Relaxed structures: Cs2KMoF6

In Cs2KMoF6, every K atom was replaced by Li or Na. Each began in the structure of Cs2KMoF6, and the atoms and the lattice relaxed within its symmetry.

Cs2KMoF6 (Fm-3m), spin-polarized, relaxed in LDA (GPAW):
{"group": "Fm-3m", "cell": {"a": 8.926}, "sites": [["Cs", "8c", 0.25, 0.25, 0.25], ["F", "24e", 0, 0, 0.2741], ["K", "4a", 0, 0, 0], ["Mo", "4b", 0, 0, 0.5]]}

Cs2KMoF6 (Fm-3m), spin-polarized, relaxed in revTPSS (VASP):
{"group": "Fm-3m", "cell": {"a": 9.265}, "sites": [["Cs", "8c", 0.25, 0.25, 0.25], ["F", "24e", 0, 0, 0.2763], ["K", "4a", 0, 0, 0], ["Mo", "4b", 0, 0, 0.5]]}

Cs2KMoF6 (Fm-3m), spin-polarized, relaxed in mBEEF (VASP):
{"group": "Fm-3m", "cell": {"a": 9.318}, "sites": [["Cs", "8c", 0.25, 0.25, 0.25], ["F", "24e", 0, 0, 0.2783], ["K", "4a", 0, 0, 0], ["Mo", "4b", 0, 0, 0.5]]}

Cs2LiMoF6 (Fm-3m), spin-polarized, unstable to distortion according to a learned potential, relaxed in HSE06 (our DFT code):
{"group": "Fm-3m", "cell": {"a": 8.711}, "sites": [["Cs", "8c", 0.25, 0.25, 0.25], ["F", "24e", 0, 0, 0.2622], ["Li", "4a", 0, 0, 0], ["Mo", "4b", 0, 0, 0.5]]}

Cs2LiMoF6 (Fm-3m), spin-polarized, unstable to distortion according to a learned potential, relaxed in PBEsol (our DFT code):
{"group": "Fm-3m", "cell": {"a": 8.584}, "sites": [["Cs", "8c", 0.25, 0.25, 0.25], ["F", "24e", 0, 0, 0.2594], ["Li", "4a", 0, 0, 0], ["Mo", "4b", 0, 0, 0.5]]}

Cs2LiMoF6 (Fm-3m), spin-polarized, unstable to distortion according to a learned potential, relaxed in r2SCAN (our DFT code):
{"group": "Fm-3m", "cell": {"a": 8.642}, "sites": [["Cs", "8c", 0.25, 0.25, 0.25], ["F", "24e", 0, 0, 0.2595], ["Li", "4a", 0, 0, 0], ["Mo", "4b", 0, 0, 0.5]]}

Cs2LiMoF6 (Fm-3m), spin-polarized, unstable to distortion according to a learned potential, relaxed in LDA (GPAW):
{"group": "Fm-3m", "cell": {"a": 8.395}, "sites": [["Cs", "8c", 0.25, 0.25, 0.25], ["F", "24e", 0, 0, 0.2571], ["Li", "4a", 0, 0, 0], ["Mo", "4b", 0, 0, 0.5]]}

Cs2LiMoF6 (Fm-3m), spin-polarized, unstable to distortion according to a learned potential, relaxed in mBEEF (VASP):
{"group": "Fm-3m", "cell": {"a": 8.744}, "sites": [["Cs", "8c", 0.25, 0.25, 0.25], ["F", "24e", 0, 0, 0.2613], ["Li", "4a", 0, 0, 0], ["Mo", "4b", 0, 0, 0.5]]}

Cs2NaMoF6 (Fm-3m), spin-polarized, relaxed in HSE06 (our DFT code):
{"group": "Fm-3m", "cell": {"a": 8.917}, "sites": [["Cs", "8c", 0.25, 0.25, 0.25], ["F", "24e", 0, 0, 0.2686], ["Mo", "4b", 0, 0, 0.5], ["Na", "4a", 0, 0, 0]]}

Cs2NaMoF6 (Fm-3m), spin-polarized, relaxed in PBEsol (our DFT code):
{"group": "Fm-3m", "cell": {"a": 8.8}, "sites": [["Cs", "8c", 0.25, 0.25, 0.25], ["F", "24e", 0, 0, 0.2663], ["Mo", "4b", 0, 0, 0.5], ["Na", "4a", 0, 0, 0]]}

Cs2NaMoF6 (Fm-3m), spin-polarized, relaxed in LDA (GPAW):
{"group": "Fm-3m", "cell": {"a": 8.587}, "sites": [["Cs", "8c", 0.25, 0.25, 0.25], ["F", "24e", 0, 0, 0.2638], ["Mo", "4b", 0, 0, 0.5], ["Na", "4a", 0, 0, 0]]}

Cs2NaMoF6 (Fm-3m), spin-polarized, relaxed in revTPSS (VASP):
{"group": "Fm-3m", "cell": {"a": 8.874}, "sites": [["Cs", "8c", 0.25, 0.25, 0.25], ["F", "24e", 0, 0, 0.2655], ["Mo", "4b", 0, 0, 0.5], ["Na", "4a", 0, 0, 0]]}

Cs2NaMoF6 (Fm-3m), spin-polarized, relaxed in mBEEF (VASP):
{"group": "Fm-3m", "cell": {"a": 8.931}, "sites": [["Cs", "8c", 0.25, 0.25, 0.25], ["F", "24e", 0, 0, 0.2674], ["Mo", "4b", 0, 0, 0.5], ["Na", "4a", 0, 0, 0]]}
